Relaxed structures: NaNbO3

Films of NaNbO3 with (11-20) faces were cut to different thicknesses. Each has the bulk's composition, and bare surfaces. The in-plane lattice was held at the bulk's, and all atoms relaxed.

The (11-20) surface of NaNbO3 (R3c), 5.4 Å film, relaxed in LDA (VASP):
20
Lattice="7.7252 0 0 -0.1137 5.5014 0 0 0 18.0695" pbc="T T F"
O 3.848 1.368 6.976
O -0.01 4.009 6.976
Na 1.862 5.44 7.109
Na 5.726 5.441 7.129
O 0.013 0.988 7.954
O 3.825 4.389 7.954
Nb 3.847 2.518 8.333
Nb -0.009 2.859 8.332
O 1.919 2.688 8.619
O 5.782 2.688 8.567
O 1.862 5.439 9.45
O 5.725 5.439 9.502
Nb 0.048 0.108 9.738
Nb 3.791 5.269 9.737
O 3.882 1.638 10.116
O -0.043 3.739 10.116
Na 5.783 2.69 10.941
Na 1.919 2.689 10.961
O 0.047 1.258 11.094
O 3.792 4.119 11.093

The (11-20) surface of NaNbO3 (R3c), 8.1 Å film, relaxed in LDA (VASP):
30
Lattice="7.7252 0 0 -0.1137 5.5014 0 0 0 20.7805" pbc="T T F"
O 3.772 2.393 5.973
O 0.012 4.33 7.031
Na 5.95 0.034 7.478
Na 1.919 0.043 7.671
O 5.861 2.375 7.718
Nb 3.868 2.708 7.671
O 1.87 2.389 7.911
Nb -0.013 2.836 7.999
O 3.883 4.501 8.263
O 7.672 0.845 8.91
O 3.94 1.417 9.196
O 7.625 3.503 9.727
O 1.852 5.172 10.25
Nb 3.779 5.385 10.295
Na 1.906 2.399 10.361
Na 5.768 2.399 10.419
O 5.715 5.172 10.531
Nb -0.084 5.385 10.486
O 3.763 3.503 11.053
O 0.077 1.417 11.585
O 3.81 0.845 11.871
O 0.02 4.501 12.518
Nb 3.849 2.836 12.782
O 5.733 2.389 12.869
Na 5.782 0.043 13.109
O 1.999 2.375 13.062
Nb 0.005 2.708 13.11
Na 2.087 0.034 13.302
O 3.875 4.33 13.749
O 7.634 2.393 14.808

The (11-20) surface of NaNbO3 (R3c), 10.8 Å film, relaxed in LDA (VASP):
40
Lattice="7.7252 0 0 -0.1137 5.5014 0 0 0 23.4915" pbc="T T F"
O 3.698 1.024 6.706
O 7.63 4.374 6.711
Na 5.824 0.047 7.262
O 5.783 2.514 7.493
Na 1.839 5.355 7.495
Nb 3.836 2.405 7.822
O 1.914 2.855 7.777
Nb 7.647 2.983 7.824
O 0.034 1.016 8.659
O 4.06 4.366 8.651
O 3.9 1.591 9.458
O 7.478 3.785 9.459
O 1.9 5.321 10.216
Nb 0.091 0.154 10.331
Nb 3.853 5.208 10.326
Na 1.9 2.794 10.418
O 5.877 0.03 10.588
Na 5.77 2.593 10.556
O 0.191 1.666 11.431
O 3.786 3.695 11.424
O 3.843 0.944 12.067
O 0.134 4.417 12.061
O 5.82 2.78 12.904
Na 5.713 5.344 12.935
Na 1.957 0.043 13.074
Nb 3.91 2.457 13.166
Nb 0.034 2.905 13.161
O 1.957 2.57 13.276
O 7.534 1.034 14.032
O 3.843 4.341 14.034
O 4.117 1.615 14.84
O -0.023 3.766 14.833
O 1.971 0.104 15.715
Nb 7.704 0.232 15.668
Nb 3.779 5.155 15.67
Na 1.896 2.604 15.996
O 5.727 5.264 15.998
Na 5.767 2.798 16.23
O 7.687 1.623 16.781
O 3.641 3.774 16.785
